Sr2Rh3Ni6 (R-3c)

The starting structure is that of Sr2Au6Zn3 (R-3c), with Au replaced by Ni, and Zn replaced by Rh.

Method
VASP relaxed the atoms and the lattice in PBE, with PBE PAW potentials (Ni_pv, Sr_sv, Rh_pv), a 520 eV cutoff, Gaussian smearing of 0.1 eV and 4×4×4 k-points along the computed cell's own vectors. The spins are collinear and spin–orbit coupling is left out, so no moment has an orbital part. An atom's moment is the part within a sphere round it, so the atoms' moments needn't add up to the cell's. In a test, a search of spin orders like the one below ended with antiparallel spins for three in four known antiferromagnets, and with parallel ones for seven in eight ferromagnets.

Computing times, on virtual CPUs of a shared server
Method | k-points | Work | Runs | Total CPU time
PBE (VASP) | 4×4×4 | 1 cell of 22 atoms, relaxed | 4 | 12 h
A total includes any relaxation, mostly from another method's geometry, and further runs for band edges, spin states, other properties or references, whose cells and meshes can differ.

The PBE formation energy is against the pure elements, each relaxed by the same method, and has no fitted corrections. In a test on known compounds, such values lay typically 0.05 eV per atom from measured enthalpies, and over 0.18 in one case of ten.

Structure
The crystal is trigonal, R-3c (No. 167, hexagonal axes), with a = 7.944 Å, c = 19.994 Å. These and the sites are of the conventional cell, and the computed one has 22 atoms.

Element | Site | Position | Spin moment in PBE (μB)
Ni | 36f | 0.3486, 0.0270, 0.0171 | 0.42
Sr | 12c | 0, 0, 0.0914 | −0.02
Rh | 18e | 0, 0.1869, 1/4 | 0.41

Results
Net spin moment of the 22-atom cell: PBE gives 6.99 μB
Formation energy: PBE gives 0.042 eV/atom
Volume: PBE gives 16.55 Å³ per atom

In PBE the state given has parallel spins, and no gap or one of under 0.1 eV. Its spins started with sizes of 1.5 μB on Ni. The crystal was first relaxed from a start with parallel spins, and two other patterns of signs were then tried at that geometry. The first state is the one given. The nearest other had no atom with a moment of 0.1 μB or more, with a net moment of 0.00 μB for this cell, and lay 4 meV per atom of Ni above it. So small a difference leaves the true order open. The relaxation kept the symmetry of the atoms and their starting spins. Any distortions of under 0.02 Å were then averaged out.

As the formation energy is positive, the crystal is unstable against its elements in this method.